EuMnCoAs2 (I-4m2)

The starting structure is that of EuFe2As2 (I4/mmm), with Fe replaced by equal parts of Mn and Co in one ordered arrangement.

How was it computed?
The DFT code relaxed the cell in PBEsol, with the DFT code's soft PAW datasets, plane waves to 420 eV, Gaussian smearing of 0.1 eV. That geometry also served for r2SCAN.

Computing times, on virtual CPUs of a shared Intel Xeon (Granite Rapids) server
Method | k-points | One run
PBEsol | 11×11×11 | 94 s on 8 CPUs
r2SCAN | 11×11×11 | 6.4 min on 2 CPUs
One run is the wall time to compute the 5-atom cell from scratch, at fixed geometry with those k-points, plus any analysis of its bands, orbitals and charges, which differs between methods.

The density of states is a broadened average over interpolated bands, and can be 20% or more from the value at the Fermi level itself. The orbitals' densities at the program's own Fermi level add up to more than the PBEsol density of states. Two such values in three are over 10% too low, and some by half. The formation energy's elemental references include antiferromagnetic fcc Mn. PBEsol: Without U the 4f levels lie too near the Fermi level. r2SCAN: Without U the 4f levels lie too near the Fermi level. Bulk EuMnCoAs2 was computed with parallel spins. At its relaxed geometry under PBEsol, the lower of two antiparallel starts ends within 15 meV per magnetic atom, so the true order is left open.

Where are the atoms?
The crystal is tetragonal (I-4m2). Its primitive cell in extended XYZ format, in Å:
5
Lattice="0 -3.9296 0 -3.9296 0 0 1.9648 -1.9648 -5.2639" pbc="T T T"
Mn -1.965 -3.93 -2.632
Co 0 -1.965 -2.632
As 0 -3.93 -3.818
As -1.965 -1.965 -1.446
Eu 0 0 0

What does the calculation predict?
Property | Method and value
Formation energy (eV/atom) | PBEsol gives −0.688
Spin moment per atom (μB) | PBEsol gives 1.37, r2SCAN gives 2.18
Volume per atom (Å³) | PBEsol gives 16.26
Density of states at E_F (states/eV per atom) | PBEsol gives 0.87, r2SCAN gives 0.73

It has no band gap in PBEsol, and the states at the Fermi level are mainly Eu f and Mn d. The machine-learned potential MACE-MPA-0 has no result, as it relaxes the parent to another structure.